Relaxed structures: Ga7P4As3

Biaxial strain was applied to Ga7P4As3 in the (0001) plane. Positive strain is tensile. Indices refer to the conventional cell of the ordered crystal (R3). On the cubic axes of the simpler crystal in which P and As aren't told apart, (0001) is of the type {111}. The atoms and the rest of the lattice relaxed, so that the only stress is the imposed one.

Ga7P4As3 (R3), -0.5% biaxial strain in the (0001) plane, relaxed in PBEsol:
{"group": "R3", "cell": {"a": 10.295, "c": 9.6}, "sites": [["As", "9b", 0.1429, 0.7153, 0.6782], ["Ga", "3a", 0, 0, 0.4264], ["Ga", "9b", 0.049, 0.2433, 0.1011], ["Ga", "9b", 0.15, 0.7193, 0.4242], ["P", "3a", 0, 0, 0.6727], ["P", "9b", 0.047, 0.2371, 0.3468]]}

Ga7P4As3 (R3), +0.5% biaxial strain in the (0001) plane, relaxed in PBEsol:
{"group": "R3", "cell": {"a": 10.399, "c": 9.556}, "sites": [["As", "9b", 0.1428, 0.7153, 0.679], ["Ga", "3a", 0, 0, 0.4258], ["Ga", "9b", 0.0489, 0.2434, 0.1003], ["Ga", "9b", 0.15, 0.7193, 0.4236], ["P", "3a", 0, 0, 0.6734], ["P", "9b", 0.0471, 0.2372, 0.3474]]}

Ga7P4As3 (R3), +1% biaxial strain in the (0001) plane, relaxed in PBEsol:
{"group": "R3", "cell": {"a": 10.45, "c": 9.535}, "sites": [["As", "9b", 0.1427, 0.7153, 0.6793], ["Ga", "3a", 0, 0, 0.4255], ["Ga", "9b", 0.0489, 0.2434, 0.0999], ["Ga", "9b", 0.15, 0.7193, 0.4233], ["P", "3a", 0, 0, 0.6738], ["P", "9b", 0.0471, 0.2373, 0.3476]]}

Ga7P4As3 (R3), +1% biaxial strain in the (0001) plane, other dimensions held, relaxed in PBEsol:
{"group": "R3", "cell": {"a": 10.45, "c": 9.577}, "sites": [["As", "9b", 0.1428, 0.7153, 0.6791], ["Ga", "3a", 0, 0, 0.4257], ["Ga", "9b", 0.0489, 0.2434, 0.1002], ["Ga", "9b", 0.1499, 0.7193, 0.4235], ["P", "3a", 0, 0, 0.6736], ["P", "9b", 0.0471, 0.2373, 0.3474]]}
